Orthorhombic CsK2LiCl4 from first principles

This crystal was modelled from CsK3Cl4 (Cmmm) by replacing 33.3% of the K by Li in an ordered pattern.

Our DFT code relaxed the cell in r2SCAN, with our DFT code's soft PAW datasets, plane waves to 500 eV, Gaussian smearing of 0.02 eV. A copy was also relaxed with the hybrid HSE06 (VASP) and PBEsol (our DFT code).

Computing times, on virtual CPUs of a shared Intel Xeon server
Method | k-points | One run
r2SCAN (our DFT code) | 4×4×6 | 2.4 min on 1 CPU
PBEsol (our DFT code) | 4×4×6 | 1.9 min on 1 CPU
r2SCAN+D3(BJ) (our DFT code) | 4×4×6 | 85 s on 1 CPU
HISS+SOC (our DFT code) | 2×2×4 | 3.1 min on 4 CPUs
HSE06 (VASP) | 2×2×4 | not given
One run is the wall time to compute the 8-atom cell from scratch, at fixed geometry with those k-points, plus any analysis of its bands, orbitals and charges, which differs between methods. Semilocal runs correct the energies, forces and stresses of HISS+SOC (our DFT code) and HSE06 (VASP) for a coarse k-mesh, and a single run's time leaves them out.

A machine-learned potential finds that this structure, once disturbed, distorts and gains at least 24 meV per atom. The HSE06 k-mesh is coarse, which can put its gap about 0.05 eV off.

data_CsK2LiCl4
_symmetry_space_group_name_H-M 'Cmmm'
_symmetry_Int_Tables_number 65
_cell_length_a 8.919
_cell_length_b 12.309
_cell_length_c 4.312
_cell_angle_alpha 90
_cell_angle_beta 90
_cell_angle_gamma 90
loop_
_atom_site_label
_atom_site_fract_x
_atom_site_fract_y
_atom_site_fract_z
Cl1 0.2951 0 0.5
Cl2 0 0.2783 0
Li1 0 0.5 0
K1 0.25 0.25 0.5
Cs1 0 0 0

Band gap (eV): r2SCAN gives 5.44, HSE06 gives 6.10, PBEsol gives 4.78
Formation energy (eV/atom): r2SCAN gives −2.129, HSE06 gives −1.957, PBEsol gives −1.912
Volume per atom (Å³): r2SCAN gives 29.59, HSE06 gives 30.20, PBEsol gives 28.64
Bulk modulus (GPa): PBEsol gives 19
Harmonic-mean electron mass (m_e): r2SCAN gives 0.467, HSE06 gives 0.445, PBEsol gives 0.435
Long-wavelength refractive index: r2SCAN gives 1.56, PBEsol gives 1.62

In r2SCAN the gap is nearly direct; the valence edge is mainly Cl p. HLE16 in the program VASP disagrees on the harmonic-mean electron mass, giving 0.657 m_e.

At 0 K, r2SCAN finds it unstable, with imaginary vibration at the zone centre (down to 124i cm⁻¹).